Relaxed structures: La2Ni3AuAs4

One point defect at a time was put into La2Ni3AuAs4: La vacancy; Ni-on-La antisite; H interstitial. The perfect cell has 30 atoms. Its lattice was held, and the atoms relaxed.

La2Ni3AuAs4 (P-4m2), relaxed in r2SCAN:
{"group": "P-4m2", "cell": {"a": 4.336, "c": 9.627}, "sites": [["As", "1c", 0.5, 0.5, 0.5], ["As", "1d", 0, 0, 0.5], ["As", "2g", 0, 0.5, 0.1452], ["Au", "1b", 0.5, 0.5, 0], ["La", "2g", 0, 0.5, 0.7429], ["Ni", "1a", 0, 0, 0], ["Ni", "2g", 0, 0.5, 0.3925]]}

La2Ni3AuAs4 (P-4m2), relaxed in PBEsol:
{"group": "P-4m2", "cell": {"a": 4.281, "c": 9.581}, "sites": [["As", "1c", 0.5, 0.5, 0.5], ["As", "1d", 0, 0, 0.5], ["As", "2g", 0, 0.5, 0.1449], ["Au", "1b", 0.5, 0.5, 0], ["La", "2g", 0, 0.5, 0.7429], ["Ni", "1a", 0, 0, 0], ["Ni", "2g", 0, 0.5, 0.3901]]}

A neutral La vacancy in La2Ni3AuAs4 (P-4m2), 30-atom cell, relaxed in r2SCAN:
29
Lattice="4.3365 4.3365 0 -8.673 4.3365 0 0 0 9.6267" pbc="T T T"
Ni -4.336 4.336 0.001
Au -2.168 6.505 0.015
Au -2.048 2.138 0.071
Au 2.048 2.198 0.071
As -2.151 4.32 1.413
As 2.168 4.336 1.439
As -6.522 4.353 1.413
La -4.368 6.532 2.478
La 0.032 6.477 2.478
Ni -6.483 4.307 3.782
Ni 2.168 4.336 3.774
Ni -2.19 4.366 3.782
As -2.136 2.172 4.748
As 2.136 2.164 4.748
As -0.001 0.024 4.76
As -4.336 4.336 4.841
As 0.001 4.313 4.76
As -2.168 6.505 4.844
Ni 0 2.168 5.836
Ni -4.358 6.517 5.868
Ni 0.022 6.493 5.868
La 2.168 4.336 7.123
La -6.523 4.347 7.153
La -2.149 4.326 7.153
As 0 2.168 8.187
As -4.306 2.174 8.253
As -4.367 6.499 8.253
Ni 4.243 4.264 9.593
Ni 0.093 4.409 9.593

A neutral La vacancy in La2Ni3AuAs4 (P-4m2), 30-atom cell, relaxed in PBEsol:
29
Lattice="4.2812 4.2812 0 -8.5623 4.2812 0 0 0 9.5811" pbc="T T T"
Au -2.089 2.104 0.042
Au 2.089 2.177 0.042
Au -2.141 6.422 0.022
As -6.473 4.307 1.404
As -2.089 4.255 1.404
As 2.141 4.281 1.436
La -4.306 6.437 2.474
La 0.024 6.407 2.474
Ni -6.401 4.251 3.741
Ni -2.162 4.312 3.741
Ni 2.141 4.281 3.74
As -0.001 0.026 4.74
As -2.106 2.146 4.731
As 2.106 2.135 4.731
As 0.001 4.256 4.74
As -4.281 4.281 4.816
As -2.141 6.422 4.82
Ni 0 2.141 5.852
Ni -4.302 6.434 5.853
Ni 0.021 6.41 5.853
La -6.442 4.293 7.116
La -2.121 4.269 7.116
La 2.141 4.281 7.088
As 0 2.141 8.184
As -4.265 2.153 8.201
As -4.298 6.409 8.201
Ni -4.281 4.281 9.574
Ni 0.059 4.342 9.556
Ni -4.34 8.501 9.556

A neutral Ni-on-La antisite in La2Ni3AuAs4 (P-4m2), 30-atom cell, relaxed in r2SCAN:
30
Lattice="4.3365 4.3365 0 -8.673 4.3365 0 0 0 9.6267" pbc="T T T"
Au -2.683 2.501 0.06
Ni 0.39 4.335 0.119
Au 2.182 2.23 0.151
Ni -4.225 8.21 0.247
Au -2.397 6.106 0.271
Ni -0.372 1.916 0.85
As -6.54 4.288 1.428
As 2.417 4.529 1.48
As -1.505 4.091 1.623
La -4.304 2.212 2.614
La -4.394 6.518 2.623
Ni -6.509 4.344 3.819
Ni 2.195 4.397 3.829
Ni -2.128 4.353 3.872
As 0.002 0.09 4.816
As 2.126 2.209 4.807
As 0.056 4.358 4.842
As -2.128 2.197 4.858
As -4.352 4.366 4.88
As -2.184 6.532 4.865
Ni -4.349 2.188 5.895
Ni 0.024 2.229 5.903
Ni -4.371 6.567 5.879
La -2.2 4.358 7.134
La -6.609 4.384 7.209
La 2.19 4.445 7.239
As -0.029 2.388 8.243
As -4.379 6.484 8.213
As -0.261 6.539 8.228
Ni -4.667 4.423 9.491

A neutral Ni-on-La antisite in La2Ni3AuAs4 (P-4m2), 30-atom cell, relaxed in PBEsol:
30
Lattice="4.2812 4.2812 0 -8.5623 4.2812 0 0 0 9.5811" pbc="T T T"
Au -2.591 2.431 0.041
Au 2.171 2.229 0.132
Ni 0.315 4.338 0.078
Au -2.319 6.086 0.242
Ni -4.176 8.16 0.192
Ni -0.303 1.931 0.927
As -6.459 4.254 1.42
As 2.38 4.482 1.468
As -1.506 4.045 1.626
La -4.248 2.201 2.592
La -4.326 6.423 2.593
Ni -6.427 4.286 3.778
Ni -2.13 4.305 3.839
Ni 2.156 4.335 3.785
As -0.005 0.078 4.791
As -2.109 2.163 4.836
As 2.091 2.176 4.783
As 0.037 4.288 4.814
As -2.162 6.45 4.848
As -4.31 4.309 4.868
Ni -4.3 2.15 5.887
Ni 0.012 2.185 5.918
Ni -4.323 6.479 5.871
La -2.18 4.287 7.104
La -6.524 4.317 7.181
La 2.15 4.364 7.194
As -0.049 2.311 8.243
As -4.317 6.38 8.182
As -0.245 6.429 8.197
Ni -4.558 4.333 9.463

A neutral H interstitial in La2Ni3AuAs4 (P-4m2), 30-atom cell, relaxed in r2SCAN:
31
Lattice="4.3365 4.3365 0 -8.673 4.3365 0 0 0 9.6267" pbc="T T T"
Au 2.1 2.244 0.022
Au -2.218 2.255 0.027
Au -2.308 6.592 0.023
Ni -4.422 3.955 0.166
As -6.524 4.431 1.435
As -2.27 4.416 1.436
As 2.104 4.417 1.443
La -0.069 2.247 2.522
La -0.083 6.531 2.539
La -4.402 6.59 2.53
Ni -6.559 4.413 3.818
Ni -2.258 4.4 3.832
Ni 2.09 4.407 3.82
As -0.058 0.098 4.83
As 2.107 2.245 4.849
As -2.258 2.241 4.859
As -4.409 4.414 4.87
As -0.094 4.393 4.858
As -2.238 6.581 4.865
Ni -0.072 2.239 5.886
Ni -0.092 6.548 5.931
Ni -4.394 6.629 5.886
La 2.086 4.426 7.141
La -6.479 4.448 7.229
La -2.34 4.401 7.232
As -0.081 2.255 8.23
As -4.419 6.945 8.24
H -4.407 4.547 8.334
As -0.092 6.293 8.313
Ni 0.041 0.262 9.623
Ni -0.018 4.23 9.61

A neutral H interstitial in La2Ni3AuAs4 (P-4m2), 30-atom cell, relaxed in PBEsol:
31
Lattice="4.2812 4.2812 0 -8.5623 4.2812 0 0 0 9.5811" pbc="T T T"
Ni -0.043 0.21 0.043
Au -2.204 2.23 0.032
Au 2.102 2.172 0.023
Ni -0.071 4.229 0.029
Au -2.24 6.489 0.024
Ni -4.372 4.134 0.148
As -6.485 4.348 1.444
As 2.07 4.345 1.419
As -2.22 4.356 1.44
La -4.357 2.184 2.52
La -0.067 2.211 2.507
La -4.347 6.496 2.527
Ni -6.482 4.35 3.787
Ni -2.218 4.345 3.791
Ni 2.068 4.349 3.773
As -0.065 0.084 4.818
As -2.217 2.207 4.834
As 2.075 2.214 4.83
As -0.077 4.342 4.831
As -4.349 4.35 4.84
As -2.207 6.491 4.843
Ni -4.359 2.197 5.914
Ni -0.068 2.21 5.889
Ni -4.344 6.517 5.886
La 2.065 4.362 7.127
La -2.256 4.34 7.167
La -6.437 4.376 7.164
As -0.064 2.224 8.221
H -4.343 4.458 8.204
As -4.348 6.782 8.216
As -0.075 6.27 8.264
